Relaxed structures: Cd4Hg2S3Se3

In Cd4Hg2S3Se3, one Se atom in 6 (site 1 of 3) was replaced by P, As or I. All runs used one cell of 24 atoms, in which the atoms and the lattice relaxed.

Cd4Hg2S3Se3 (Pmm2), relaxed in r2SCAN (our DFT code):
{"group": "Pmm2", "cell": {"a": 4.267, "b": 4.268, "c": 17.98}, "sites": [["Cd", "1b", 0, 0.5, 0.1547], ["Cd", "1b", 0, 0.5, 0.5034], ["Cd", "1b", 0, 0.5, 0.8378], ["Cd", "1c", 0.5, 0, 0.3288], ["Hg", "1c", 0.5, 0, 0.6792], ["Hg", "1c", 0.5, 0, 0.996], ["S", "1a", 0, 0, 0.9158], ["S", "1d", 0.5, 0.5, 0.0764], ["S", "1d", 0.5, 0.5, 0.7597], ["Se", "1a", 0, 0, 0.2418], ["Se", "1a", 0, 0, 0.5903], ["Se", "1d", 0.5, 0.5, 0.4161]]}

Cd4Hg2S3Se3 (Pmm2), relaxed in PBEsol (our DFT code):
{"group": "Pmm2", "cell": {"a": 4.228, "b": 4.229, "c": 17.838}, "sites": [["Cd", "1b", 0, 0.5, 0.1546], ["Cd", "1b", 0, 0.5, 0.5034], ["Cd", "1b", 0, 0.5, 0.8378], ["Cd", "1c", 0.5, 0, 0.3288], ["Hg", "1c", 0.5, 0, 0.6794], ["Hg", "1c", 0.5, 0, 0.996], ["S", "1a", 0, 0, 0.9159], ["S", "1d", 0.5, 0.5, 0.0763], ["S", "1d", 0.5, 0.5, 0.7596], ["Se", "1a", 0, 0, 0.2417], ["Se", "1a", 0, 0, 0.5904], ["Se", "1d", 0.5, 0.5, 0.4161]]}

Cd4Hg2S3Se3 (Pmm2), relaxed in LDA (CP2K):
{"group": "Pmm2", "cell": {"a": 4.201, "b": 4.202, "c": 17.711}, "sites": [["Cd", "1a", 0, 0, 0.671], ["Cd", "1d", 0.5, 0.5, 0.1623], ["Cd", "1d", 0.5, 0.5, 0.4966], ["Cd", "1d", 0.5, 0.5, 0.845], ["Hg", "1a", 0, 0, 0.0038], ["Hg", "1a", 0, 0, 0.3211], ["S", "1b", 0, 0.5, 0.0836], ["S", "1c", 0.5, 0, 0.2412], ["S", "1c", 0.5, 0, 0.9239], ["Se", "1b", 0, 0.5, 0.4097], ["Se", "1b", 0, 0.5, 0.758], ["Se", "1c", 0.5, 0, 0.5838]]}

P substituting for Se (site 1 of 3) in Cd4Hg2S3Se3 (Pmm2), 1 in 6, relaxed in r2SCAN (our DFT code):
24
Lattice="-4.2097 4.2079 0 -4.2097 -4.2079 0 4.2097 0 18.2839" pbc="T T T"
S -4.21 -2.104 1.42
S -4.21 2.104 1.42
Cd -2.105 -2.207 2.89
Cd -2.105 2.207 2.89
P -6.315 0 4.43
Se -2.105 0 4.429
Cd -4.312 0 5.952
Cd 0.102 0 5.952
Se -4.21 -2.104 7.588
Se -4.21 2.104 7.588
Cd -2.105 -2.091 9.178
Cd -2.105 2.091 9.178
Se -2.105 0 10.786
Se 2.105 0 10.766
Hg -4.221 0 12.408
Hg 0.012 0 12.408
S 0 -2.104 13.881
S 0 2.104 13.881
Cd -2.105 -2.094 15.326
Cd -2.105 2.094 15.326
S 2.105 0 16.744
S -2.105 0 16.763
Hg 0.015 0 18.243
Hg 4.195 0 18.243

P substituting for Se (site 1 of 3) in Cd4Hg2S3Se3 (Pmm2), 1 in 6, relaxed in PBEsol (our DFT code):
24
Lattice="-4.179 4.1739 0 -4.179 -4.1739 0 4.179 0 18.0783" pbc="T T T"
S -4.179 -2.087 1.408
S -4.179 2.087 1.408
Cd -2.09 -2.187 2.862
Cd -2.09 2.187 2.862
P -6.269 0 4.38
Se -2.09 0 4.378
Cd -4.278 0 5.875
Cd 0.099 0 5.875
Se -4.179 -2.087 7.495
Se -4.179 2.087 7.495
Cd -2.09 -2.076 9.068
Cd -2.09 2.076 9.068
Se 2.09 0 10.646
Se -2.09 0 10.663
Hg -4.189 0 12.27
Hg 0.01 0 12.27
S 0 -2.087 13.726
S 0 2.087 13.726
Cd -2.09 -2.079 15.156
Cd -2.09 2.079 15.156
S -2.09 0 16.58
S 2.09 0 16.563
Hg 0.013 0 18.043
Hg 4.166 0 18.043

P substituting for Se (site 1 of 3) in Cd4Hg2S3Se3 (Pmm2), 1 in 6, relaxed in LDA (CP2K):
24
Lattice="-4.157 4.1523 0 -4.157 -4.1523 0 4.157 0 17.918" pbc="T T T"
S -4.157 -2.076 1.393
S -4.157 2.076 1.393
Cd -2.078 -2.169 2.846
Cd -2.078 2.169 2.846
P -6.235 0 4.344
Se -2.078 0 4.342
Cd -4.249 0 5.825
Cd 0.092 0 5.825
Se -4.157 -2.076 7.427
Se -4.157 2.076 7.427
Cd -2.078 -2.064 8.987
Cd -2.078 2.064 8.987
Se 2.078 0 10.549
Se -2.078 0 10.568
Hg -4.167 0 12.154
Hg 0.01 0 12.154
S 0 -2.076 13.592
S 0 2.076 13.592
Cd -2.078 -2.067 15.021
Cd -2.078 2.067 15.021
S -2.078 0 16.443
S 2.078 0 16.424
Hg 0.013 0 17.887
Hg 4.144 0 17.887

As substituting for Se (site 1 of 3) in Cd4Hg2S3Se3 (Pmm2), 1 in 6, relaxed in r2SCAN (our DFT code):
24
Lattice="-4.2121 4.2156 0 -4.2121 -4.2156 0 4.2121 0 18.3982" pbc="T T T"
S -4.212 -2.108 1.385
S -4.212 2.108 1.385
Cd -2.106 -2.162 2.846
Cd -2.106 2.162 2.846
As -6.318 0 4.456
Se -2.106 0 4.455
Cd -4.264 0 6.059
Cd 0.052 0 6.059
Se -4.212 -2.108 7.679
Se -4.212 2.108 7.679
Cd -2.106 -2.108 9.276
Cd -2.106 2.108 9.276
Se -2.106 0 10.864
Se 2.106 0 10.868
Hg -4.212 0 12.497
Hg 0 0 12.497
S 0 -2.108 13.967
S 0 2.108 13.967
Cd -2.106 -2.108 15.408
Cd -2.106 2.108 15.408
S -2.106 0 16.832
S 2.106 0 16.837
Hg -4.212 0 18.317
Hg -0.001 0 18.317

As substituting for Se (site 1 of 3) in Cd4Hg2S3Se3 (Pmm2), 1 in 6, relaxed in PBEsol (our DFT code):
24
Lattice="-4.1754 4.1767 0 -4.1754 -4.1767 0 4.1754 0 18.243" pbc="T T T"
S -4.175 -2.088 1.373
S -4.175 2.088 1.373
Cd -2.088 -2.141 2.819
Cd -2.088 2.141 2.819
As -6.263 0 4.42
Se -2.088 0 4.415
Cd -4.222 0 6.005
Cd 0.047 0 6.005
Se -4.175 -2.088 7.612
Se -4.175 2.088 7.612
Cd -2.088 -2.091 9.196
Cd -2.088 2.091 9.196
Se -2.088 0 10.773
Se 2.088 0 10.78
Hg -4.174 0 12.395
Hg -0.002 0 12.395
S 0 -2.088 13.849
S 0 2.088 13.849
Cd -2.088 -2.09 15.279
Cd -2.088 2.09 15.279
S -2.088 0 16.692
S 2.088 0 16.699
Hg -4.174 0 18.163
Hg -0.001 0 18.163

As substituting for Se (site 1 of 3) in Cd4Hg2S3Se3 (Pmm2), 1 in 6, relaxed in LDA (CP2K):
24
Lattice="-4.1576 4.1536 0 -4.1576 -4.1536 0 4.1576 0 18.0681" pbc="T T T"
S -4.158 -2.077 1.36
S -4.158 2.077 1.36
Cd -2.079 -2.13 2.805
Cd -2.079 2.13 2.805
As -6.236 0 4.383
Se -2.079 0 4.377
Cd -4.205 0 5.941
Cd 0.047 0 5.941
Se -4.158 -2.077 7.537
Se -4.158 2.077 7.537
Cd -2.079 -2.079 9.104
Cd -2.079 2.079 9.104
Se -2.079 0 10.668
Se 2.079 0 10.675
Hg -4.156 0 12.266
Hg -0.002 0 12.266
S 0 -2.077 13.705
S 0 2.077 13.705
Cd -2.079 -2.078 15.132
Cd -2.079 2.078 15.132
S -2.079 0 16.544
S 2.079 0 16.55
Hg -4.157 0 17.995
Hg -0.001 0 17.995

I substituting for Se (site 1 of 3) in Cd4Hg2S3Se3 (Pmm2), 1 in 6, relaxed in r2SCAN (our DFT code):
24
Lattice="-4.3275 4.3264 0 -4.3275 -4.3264 0 4.3275 0 18.1843" pbc="T T T"
S -4.328 -2.163 1.322
S -4.328 2.163 1.322
Cd -2.164 -1.935 2.566
Cd -2.164 1.935 2.566
I -6.491 0 4.447
Se -2.164 0 4.422
Cd -4.096 0 6.219
Cd -0.231 0 6.219
Se -4.328 -2.163 7.683
Se -4.328 2.163 7.683
Cd -2.164 -2.201 9.291
Cd -2.164 2.201 9.291
Se -2.164 0 10.743
Se 2.164 0 10.815
Hg -4.292 0 12.406
Hg -0.035 0 12.406
S 0 -2.163 13.794
S 0 2.163 13.794
Cd -2.164 -2.186 15.183
Cd -2.164 2.186 15.183
S -2.164 0 16.541
S 2.164 0 16.592
Hg -4.297 0 17.953
Hg -0.03 0 17.953

I substituting for Se (site 1 of 3) in Cd4Hg2S3Se3 (Pmm2), 1 in 6, relaxed in PBEsol (our DFT code):
24
Lattice="-4.2796 4.2804 0 -4.2796 -4.2804 0 4.2796 0 18.058" pbc="T T T"
S -4.28 -2.14 1.297
S -4.28 2.14 1.297
Cd -2.14 -1.926 2.556
Cd -2.14 1.926 2.556
I -6.419 0 4.407
Se -2.14 0 4.381
Cd -4.059 0 6.165
Cd -0.22 0 6.165
Se -4.28 -2.14 7.631
Se -4.28 2.14 7.631
Cd -2.14 -2.174 9.221
Cd -2.14 2.174 9.221
Se -2.14 0 10.68
Se 2.14 0 10.742
Hg -4.25 0 12.318
Hg -0.029 0 12.318
S 0 -2.14 13.701
S 0 2.14 13.701
Cd -2.14 -2.159 15.083
Cd -2.14 2.159 15.083
S -2.14 0 16.436
S 2.14 0 16.48
Hg -4.253 0 17.842
Hg -0.026 0 17.842

I substituting for Se (site 1 of 3) in Cd4Hg2S3Se3 (Pmm2), 1 in 6, relaxed in LDA (CP2K):
24
Lattice="-4.2502 4.2527 0 -4.2502 -4.2527 0 4.2502 0 17.9461" pbc="T T T"
S -4.25 -2.126 1.27
S -4.25 2.126 1.27
Cd -2.125 -1.909 2.546
Cd -2.125 1.909 2.546
I -6.375 0 4.378
Se -2.125 0 4.361
Cd -4.033 0 6.132
Cd -0.217 0 6.132
Se -4.25 -2.126 7.594
Se -4.25 2.126 7.594
Cd -2.125 -2.162 9.167
Cd -2.125 2.162 9.167
Se -2.125 0 10.615
Se 2.125 0 10.685
Hg -4.218 0 12.232
Hg -0.032 0 12.232
S 0 -2.126 13.601
S 0 2.126 13.601
Cd -2.125 -2.148 14.988
Cd -2.125 2.148 14.988
S -2.125 0 16.334
S 2.125 0 16.385
Hg -4.221 0 17.74
Hg -0.029 0 17.74
